Relaxed structures: LaNiO3

Films of LaNiO3 with (010) faces were cut to different thicknesses. Each has the bulk's composition, and bare surfaces. Indices refer to the conventional cell of the ordered crystal (C2/c). On the hexagonal axes of the simpler crystal in which Ni and La aren't told apart, (010) is of the type {11-20}. The in-plane lattice was held at the bulk's, and all atoms relaxed.

LaNiO3 (C2/c), spin-polarized, relaxed in PBEsol:
{"group": "C2/c", "cell": {"a": 9.166, "b": 5.435, "c": 5.335, "beta": 124.66}, "sites": [["La", "4e", 0, 0.2509, 0.75], ["Ni", "4d", 0.25, 0.25, 0.5], ["O", "4e", 0, 0.195, 0.25], ["O", "8f", 0.2219, 0.485, 0.207]]}

The (010) surface of LaNiO3 (C2/c), 5.4 Å film, spin-polarized, relaxed in PBEsol:
20
Lattice="7.541 0.0061 0 -0.0906 5.3342 0 0 0 18.2548" pbc="T T F"
O 0.056 1.038 6.771
O 3.624 4.299 6.771
O 5.61 2.672 7.352
La 5.656 0.005 7.528
La 1.885 0.002 7.781
Ni 7.419 2.509 7.864
Ni 3.802 2.835 7.864
O 1.84 2.669 8.069
O 3.936 1.173 8.685
O 7.284 4.17 8.685
O 7.33 1.503 9.569
O 3.891 3.84 9.569
O 1.885 0.002 10.185
Ni 3.847 0.168 10.391
Ni 7.374 5.176 10.391
La 1.84 2.669 10.474
La 5.61 2.672 10.727
O 5.656 0.005 10.903
O 3.669 1.632 11.484
O 0.011 3.705 11.484

The (010) surface of LaNiO3 (C2/c), 5.4 Å film, spin-polarized, relaxed in r2SCAN:
20
Lattice="7.6671 -0.0076 0 -0.1019 5.3813 0 0 0 18.2548" pbc="T T F"
O 0.046 1.04 6.786
O 3.686 4.337 6.786
O 5.699 2.685 7.401
La 5.75 -0.006 7.569
La 1.917 -0.002 7.771
Ni 7.553 2.515 7.86
Ni 3.846 2.854 7.86
O 1.866 2.689 8.044
O 3.98 1.182 8.706
O 7.418 4.187 8.706
O 7.469 1.497 9.549
O 3.929 3.873 9.549
O 1.917 -0.002 10.211
Ni 3.897 0.164 10.395
Ni 7.502 5.206 10.395
La 1.866 2.689 10.483
La 5.699 2.685 10.686
O 5.75 -0.006 10.853
O 3.737 1.646 11.469
O -0.005 3.731 11.469

The (010) surface of LaNiO3 (C2/c), 8.2 Å film, spin-polarized, relaxed in PBEsol:
30
Lattice="7.541 0.0061 0 -0.0906 5.3342 0 0 0 20.9722" pbc="T T F"
O 0.042 1.035 6.759
O 3.638 4.303 6.759
O 5.61 2.672 7.378
La 5.656 0.005 7.636
La 1.885 0.002 7.78
Ni 7.441 2.537 7.807
Ni 3.78 2.807 7.807
O 1.84 2.669 7.982
O 3.916 1.17 8.813
O 7.305 4.174 8.813
O 7.383 1.537 9.404
O 3.838 3.807 9.404
O 1.885 0.002 10.203
La 1.84 2.669 10.428
Ni 0 0 10.486
Ni 3.771 0.003 10.486
La 5.61 2.672 10.544
O 5.656 0.005 10.769
O 3.613 1.533 11.568
O 0.067 3.804 11.568
O 0.146 1.167 12.159
O 3.534 4.171 12.159
O 5.61 2.672 12.99
La 5.656 0.005 13.193
Ni 3.671 2.534 13.166
Ni 0.009 2.804 13.166
La 1.885 0.002 13.336
O 1.84 2.669 13.594
O 3.813 1.038 14.213
O 7.408 4.306 14.213

The (010) surface of LaNiO3 (C2/c), 8.2 Å film, spin-polarized, relaxed in r2SCAN (doubtful):
30
Lattice="7.6671 -0.0076 0 -0.1019 5.3813 0 0 0 20.9722" pbc="T T F"
O 0.035 1.027 6.76
O 3.696 4.35 6.76
O 5.699 2.685 7.404
La 5.75 -0.006 7.627
La 1.917 -0.002 7.752
Ni 7.565 2.531 7.798
Ni 3.833 2.839 7.798
O 1.866 2.689 7.959
O 3.967 1.194 8.772
O 7.431 4.175 8.772
O 7.497 1.536 9.444
O 3.902 3.834 9.444
O 1.917 -0.002 10.203
La 1.866 2.689 10.431
Ni 0 0 10.486
Ni 3.834 -0.004 10.486
La 5.699 2.685 10.541
O 5.75 -0.006 10.769
O 3.663 1.54 11.528
O 0.069 3.838 11.528
O 0.134 1.198 12.2
O 3.598 4.179 12.2
O 5.699 2.685 13.013
La 5.75 -0.006 13.22
Ni 3.732 2.534 13.174
Ni 0 2.843 13.174
La 1.917 -0.002 13.345
O 1.866 2.689 13.568
O 3.869 1.023 14.212
O 7.53 4.346 14.212

The (010) surface of LaNiO3 (C2/c), 10.9 Å film, spin-polarized, relaxed in PBEsol:
40
Lattice="7.541 0.0061 0 -0.0906 5.3342 0 0 0 23.6896" pbc="T T F"
O 0.046 1.024 6.771
O 3.634 4.313 6.771
O 5.61 2.672 7.406
La 5.656 0.005 7.661
La 1.885 0.002 7.811
Ni 7.448 2.53 7.811
Ni 3.773 2.813 7.811
O 1.84 2.669 8.009
O 3.922 1.194 8.85
O 7.299 4.15 8.85
O 7.39 1.494 9.395
O 3.831 3.85 9.395
O 1.885 0.002 10.244
Ni 3.778 0.036 10.49
La 1.84 2.669 10.466
La 5.61 2.672 10.515
Ni 7.443 5.307 10.49
O 5.656 0.005 10.743
O 3.603 1.557 11.679
O 0.077 3.78 11.679
O 0.122 1.113 12.011
O 3.558 4.225 12.011
O 5.61 2.672 12.947
La 1.885 0.002 13.223
La 5.656 0.005 13.175
Ni 7.489 2.64 13.2
Ni 3.732 2.703 13.2
O 1.84 2.669 13.446
O 3.876 1.182 14.294
O 7.345 4.161 14.294
O 7.344 1.482 14.839
O 3.877 3.861 14.839
O 1.885 0.002 15.68
Ni 3.818 0.146 15.878
La 1.84 2.669 15.879
Ni 7.403 5.198 15.878
La 5.61 2.672 16.029
O 5.656 0.005 16.284
O 3.679 1.646 16.919
O 0 3.692 16.919

The (010) surface of LaNiO3 (C2/c), 10.9 Å film, spin-polarized, relaxed in r2SCAN (doubtful):
40
Lattice="7.6671 -0.0076 0 -0.1019 5.3813 0 0 0 23.6896" pbc="T T F"
O 0.033 1.017 6.764
O 3.699 4.361 6.764
O 5.699 2.685 7.444
La 5.75 -0.006 7.651
La 1.917 -0.002 7.759
Ni 7.574 2.525 7.802
Ni 3.825 2.844 7.802
O 1.866 2.689 7.957
O 3.959 1.197 8.808
O 7.44 4.172 8.808
O 7.51 1.531 9.429
O 3.889 3.839 9.429
O 1.917 -0.002 10.217
Ni 3.834 0.02 10.466
La 1.866 2.689 10.455
La 5.699 2.685 10.516
Ni 7.565 5.35 10.466
O 5.75 -0.006 10.704
O 3.663 1.545 11.61
O 0.069 3.832 11.61
O 0.12 1.142 12.08
O 3.612 4.236 12.08
O 5.699 2.685 12.986
La 1.917 -0.002 13.234
La 5.75 -0.006 13.174
Ni 3.783 2.711 13.224
Ni 7.616 2.659 13.224
O 1.866 2.689 13.473
O 3.94 1.148 14.26
O 7.459 4.221 14.26
O 7.491 1.482 14.882
O 3.908 3.888 14.882
O 1.917 -0.002 15.732
Ni 3.876 0.154 15.888
La 1.866 2.689 15.931
Ni 7.523 5.216 15.888
La 5.699 2.685 16.039
O 5.75 -0.006 16.245
O 3.75 1.67 16.925
O -0.018 3.708 16.925
